Relaxed structures: MgLaRhGe2

Films of MgLaRhGe2 with (100) faces were cut to different thicknesses. Each has the bulk's composition, and bare surfaces. The in-plane lattice was held at the bulk's, and all atoms relaxed.

The (100) surface of MgLaRhGe2 (I-4m2), 6.2 Å film, relaxed in r2SCAN:
15
Lattice="4.208 0 0 0 11.1814 0 0 0 17.1655" pbc="T T F"
Ge 2.104 1.51 6.156
La 2.104 5.154 6.498
Mg 0 8.552 6.612
Rh 0 2.709 6.664
Ge 2.104 10.095 6.73
La 0 0.202 8.583
Mg 2.104 2.699 8.583
Ge 0 4.25 8.583
Ge 0 6.8 8.583
Rh 2.104 8.278 8.583
Ge 2.104 10.095 10.436
Rh 0 2.709 10.501
Mg 0 8.552 10.553
La 2.104 5.154 10.668
Ge 2.104 1.51 11.01

The (100) surface of MgLaRhGe2 (I-4m2), 6.2 Å film, relaxed in PBEsol:
15
Lattice="4.1644 0 0 0 11.1243 0 0 0 17.1655" pbc="T T F"
Ge 2.082 1.513 6.138
La 2.082 5.162 6.531
Mg 0 8.482 6.619
Rh 0 2.693 6.673
Ge 2.082 10.061 6.793
La 0 0.217 8.583
Mg 2.082 2.671 8.583
Ge 0 4.227 8.583
Ge 0 6.731 8.583
Rh 2.082 8.203 8.583
Ge 2.082 10.061 10.372
Rh 0 2.693 10.493
Mg 0 8.482 10.546
La 2.082 5.162 10.635
Ge 2.082 1.513 11.028

The (100) surface of MgLaRhGe2 (I-4m2), 8.3 Å film, relaxed in r2SCAN:
20
Lattice="4.208 0 0 0 11.1814 0 0 0 19.2482" pbc="T T F"
Ge 2.104 1.594 6.42
Mg 0 8.742 6.369
Ge 2.104 10.265 6.467
La 2.104 4.837 6.66
Rh 0 2.721 7.068
Ge 0 6.719 8.059
Rh 2.104 8.256 8.162
La 0 0.193 8.503
Ge 0 4.259 8.99
Mg 2.104 2.73 9.132
Mg 0 8.321 10.116
Ge 2.104 9.849 10.258
La 2.104 5.784 10.746
Rh 0 2.665 11.086
Ge 2.104 1.129 11.189
Rh 2.104 8.312 12.18
La 0 10.428 12.588
Ge 0 4.674 12.781
Ge 0 7.185 12.829
Mg 2.104 3.152 12.879

The (100) surface of MgLaRhGe2 (I-4m2), 8.3 Å film, relaxed in PBEsol:
20
Lattice="4.1644 0 0 0 11.1243 0 0 0 19.2482" pbc="T T F"
Ge 2.082 1.605 6.431
Mg 0 8.672 6.365
Ge 2.082 10.216 6.528
La 2.082 4.825 6.689
Rh 0 2.731 7.091
Ge 0 6.668 8.069
Rh 2.082 8.194 8.174
La 0 0.193 8.504
Ge 0 4.253 9.024
Mg 2.082 2.703 9.125
Mg 0 8.265 10.123
Ge 2.082 9.815 10.224
La 2.082 5.755 10.744
Rh 0 2.632 11.074
Ge 2.082 1.105 11.179
Rh 2.082 8.293 12.157
La 0 10.387 12.559
Ge 0 4.654 12.721
Ge 0 7.168 12.817
Mg 2.082 3.11 12.883

The (100) surface of MgLaRhGe2 (I-4m2), 10.4 Å film, relaxed in r2SCAN:
25
Lattice="4.208 0 0 0 11.1814 0 0 0 21.3309" pbc="T T F"
Ge 2.104 1.545 6.281
La 2.104 4.962 6.425
Mg 0 8.548 6.351
Ge 2.104 10.111 6.536
Rh 0 2.775 6.847
Ge 0 6.923 8.411
La 0 0.023 8.501
Rh 2.104 8.386 8.516
Ge 0 4.373 8.706
Mg 2.104 2.78 8.779
Ge 2.104 1.096 10.665
Rh 0 2.757 10.665
La 2.104 5.729 10.665
Mg 0 8.346 10.665
Ge 2.104 9.807 10.665
Mg 2.104 2.78 12.552
Ge 0 4.373 12.625
La 0 0.023 12.83
Rh 2.104 8.386 12.815
Ge 0 6.923 12.92
Rh 0 2.775 14.484
Ge 2.104 10.111 14.795
La 2.104 4.962 14.906
Ge 2.104 1.545 15.05
Mg 0 8.548 14.98

The (100) surface of MgLaRhGe2 (I-4m2), 10.4 Å film, relaxed in PBEsol:
25
Lattice="4.1644 0 0 0 11.1243 0 0 0 21.3309" pbc="T T F"
Ge 2.082 1.545 6.293
Mg 0 8.477 6.364
La 2.082 4.987 6.491
Ge 2.082 10.069 6.591
Rh 0 2.776 6.866
Ge 0 6.872 8.427
La 0 0.02 8.529
Rh 2.082 8.338 8.527
Ge 0 4.352 8.74
Mg 2.082 2.751 8.774
Ge 2.082 1.089 10.665
Rh 0 2.717 10.665
La 2.082 5.691 10.665
Mg 0 8.293 10.665
Ge 2.082 9.764 10.665
Mg 2.082 2.751 12.557
Ge 0 4.352 12.591
La 0 0.02 12.802
Rh 2.082 8.338 12.804
Ge 0 6.872 12.904
Rh 0 2.776 14.465
Ge 2.082 10.069 14.74
La 2.082 4.987 14.84
Ge 2.082 1.545 15.038
Mg 0 8.477 14.967

The (100) surface of MgLaRhGe2 (I-4m2), 12.5 Å film, relaxed in r2SCAN:
30
Lattice="4.208 0 0 0 11.1814 0 0 0 23.4137" pbc="T T F"
Ge 2.104 1.578 6.299
Mg 0 8.587 6.372
La 2.104 4.967 6.455
Ge 2.104 10.108 6.559
Rh 0 2.759 6.802
Ge 0 6.854 8.324
La 0 0.128 8.474
Rh 2.104 8.37 8.497
Ge 0 4.306 8.725
Mg 2.104 2.773 8.794
Mg 0 8.357 10.511
Ge 2.104 9.882 10.557
La 2.104 5.599 10.666
Ge 2.104 1.223 10.778
Rh 0 2.78 10.816
Ge 0 6.813 12.636
Rh 2.104 8.371 12.598
La 0 0.008 12.747
Mg 2.104 2.767 12.903
Ge 0 4.291 12.857
Mg 0 8.364 14.62
Ge 2.104 9.896 14.689
Rh 0 2.779 14.917
La 2.104 5.719 14.94
Ge 2.104 1.264 15.089
Rh 2.104 8.349 16.612
Ge 0 4.517 16.855
Mg 2.104 2.996 17.042
La 0 10.558 16.958
Ge 0 7.169 17.114

The (100) surface of MgLaRhGe2 (I-4m2), 12.5 Å film, relaxed in PBEsol:
30
Lattice="4.1644 0 0 0 11.1243 0 0 0 23.4137" pbc="T T F"
Ge 2.082 1.57 6.32
Mg 0 8.526 6.41
La 2.082 4.966 6.518
Ge 2.082 10.08 6.624
Rh 0 2.76 6.84
Ge 0 6.796 8.354
La 0 0.135 8.514
Rh 2.082 8.318 8.508
Mg 2.082 2.745 8.802
Ge 0 4.287 8.771
Mg 0 8.311 10.509
Ge 2.082 9.843 10.56
La 2.082 5.56 10.677
Ge 2.082 1.215 10.791
Rh 0 2.758 10.829
Ge 0 6.777 12.622
Rh 2.082 8.321 12.585
La 0 11.122 12.737
Mg 2.082 2.748 12.905
Ge 0 4.281 12.854
Mg 0 8.307 14.612
Ge 2.082 9.849 14.643
Rh 0 2.756 14.905
La 2.082 5.697 14.9
Ge 2.082 1.234 15.059
Rh 2.082 8.322 16.573
Ge 0 4.518 16.79
La 0 10.528 16.896
Mg 2.082 2.964 17.004
Ge 0 7.132 17.094
